Relaxed structures: Ti3CoSi2

Films of Ti3CoSi2 were cut with (001) or (100) faces. Each has the bulk's composition, and bare surfaces. Indices refer to the conventional cell of the ordered crystal (Pnnm). The in-plane lattice was held at the bulk's, and all atoms relaxed.

Ti3CoSi2 (Pnnm), relaxed in PBEsol:
{"group": "Pnnm", "cell": {"a": 5.06, "b": 8.851, "c": 3.73}, "sites": [["Co", "2d", 0, 0.5, 0.5], ["Si", "4g", 0.2005, 0.5993, 0], ["Ti", "2a", 0, 0, 0], ["Ti", "4g", 0.2185, 0.796, 0.5]]}

The (001) surface of Ti3CoSi2 (Pnnm), 11.2 Å film, relaxed in r2SCAN:
36
Lattice="5.0868 0 0 0 8.9259 0 0 0 22.3257" pbc="T T F"
Si 2.958 1.366 6.423
Si 4.672 3.097 6.423
Ti 3.815 6.694 6.408
Ti 0.342 0.413 6.588
Ti 2.201 4.05 6.588
Co 1.272 6.694 6.612
Ti 1.272 2.231 8.306
Ti 4.938 4.868 8.317
Ti 2.692 8.521 8.317
Co 3.815 2.231 8.405
Si 2.359 5.821 8.355
Si 0.184 7.568 8.355
Ti 0.177 0.417 10.189
Si 2.797 1.332 10.235
Si 4.833 3.131 10.235
Ti 2.366 4.046 10.189
Co 1.272 6.694 10.215
Ti 3.815 6.694 10.243
Ti 1.272 2.231 12.083
Co 3.815 2.231 12.111
Ti 4.91 4.88 12.137
Si 2.289 5.795 12.09
Si 0.254 7.594 12.09
Ti 2.72 8.509 12.137
Co 1.272 6.694 13.92
Ti 0.149 0.405 14.008
Si 2.727 1.358 13.97
Si 4.903 3.105 13.97
Ti 2.394 4.058 14.008
Ti 3.815 6.694 14.019
Co 3.815 2.231 15.713
Ti 4.745 4.876 15.737
Ti 2.885 8.513 15.737
Ti 1.272 2.231 15.917
Si 2.129 5.829 15.903
Si 0.415 7.56 15.903

The (001) surface of Ti3CoSi2 (Pnnm), 11.2 Å film, relaxed in PBEsol:
36
Lattice="5.0596 0 0 0 8.8506 0 0 0 22.3257" pbc="T T F"
Si 2.932 1.342 6.44
Si 4.657 3.083 6.44
Ti 3.795 6.638 6.435
Ti 0.338 0.419 6.611
Ti 2.192 4.007 6.611
Co 1.265 6.638 6.628
Ti 1.265 2.213 8.32
Ti 4.914 4.833 8.328
Ti 2.676 8.443 8.328
Co 3.795 2.213 8.412
Si 2.353 5.759 8.369
Si 0.177 7.517 8.369
Ti 0.182 0.426 10.189
Si 2.783 1.3 10.239
Si 4.807 3.125 10.239
Ti 2.348 4 10.189
Co 1.265 6.638 10.218
Ti 3.795 6.638 10.25
Ti 1.265 2.213 12.075
Co 3.795 2.213 12.108
Ti 4.878 4.851 12.137
Si 2.277 5.725 12.087
Si 0.253 7.55 12.087
Ti 2.711 8.425 12.137
Co 1.265 6.638 13.914
Ti 0.146 0.408 13.997
Si 2.707 1.333 13.956
Si 4.883 3.092 13.956
Ti 2.384 4.018 13.997
Ti 3.795 6.638 14.006
Co 3.795 2.213 15.698
Ti 4.722 4.844 15.714
Ti 2.868 8.432 15.714
Ti 1.265 2.213 15.891
Si 2.127 5.768 15.886
Si 0.403 7.508 15.886

The (100) surface of Ti3CoSi2 (Pnnm), 12.6 Å film, spin-polarized, relaxed in r2SCAN:
30
Lattice="8.9259 0 0 0 3.7436 0 0 0 25.3299" pbc="T T F"
Si 3.065 0 6.658
Ti 4.756 1.872 6.798
Ti 6.846 0 7.503
Co 2.35 1.872 7.719
Si 1.182 0 8.27
Ti 8.53 1.872 8.856
Ti 4.145 0 9.094
Si 5.937 1.872 9.088
Ti 2.175 1.872 10.028
Co 6.716 0 10.175
Si 7.585 1.872 11.205
Ti 0.422 0 11.271
Si 3.072 0 11.599
Ti 4.853 1.872 11.555
Ti 6.694 0 12.665
Co 2.231 1.872 12.665
Si 1.391 0 13.731
Ti 8.536 1.872 13.775
Ti 4.041 0 14.058
Si 5.804 1.872 14.124
Co 6.673 0 15.155
Ti 2.288 1.872 15.302
Ti 0.318 0 16.236
Si 7.452 1.872 16.242
Ti 4.859 1.872 16.474
Si 3.281 0 17.06
Co 2.113 1.872 17.611
Ti 6.543 0 17.827
Ti 8.633 1.872 18.532
Si 1.398 0 18.672

The (100) surface of Ti3CoSi2 (Pnnm), 12.6 Å film, spin-polarized, relaxed in PBEsol:
30
Lattice="8.8506 0 0 0 3.7305 0 0 0 25.3299" pbc="T T F"
Si 3.071 0 6.668
Ti 4.753 1.865 6.819
Ti 6.794 0 7.567
Co 2.354 1.865 7.733
Si 1.186 0 8.307
Ti 8.459 1.865 8.872
Ti 4.101 0 9.105
Si 5.871 1.865 9.109
Ti 2.163 1.865 10.043
Co 6.667 0 10.179
Si 7.534 1.865 11.219
Ti 0.428 0 11.264
Si 3.063 0 11.606
Ti 4.821 1.865 11.555
Ti 6.638 0 12.665
Co 2.213 1.865 12.665
Si 1.362 0 13.724
Ti 8.455 1.865 13.774
Ti 3.998 0 14.066
Si 5.742 1.865 14.111
Co 6.609 0 15.151
Ti 2.262 1.865 15.287
Ti 0.324 0 16.225
Si 7.405 1.865 16.221
Ti 4.817 1.865 16.458
Si 3.239 0 17.023
Co 2.071 1.865 17.597
Ti 6.482 0 17.763
Ti 8.523 1.865 18.511
Si 1.354 0 18.662
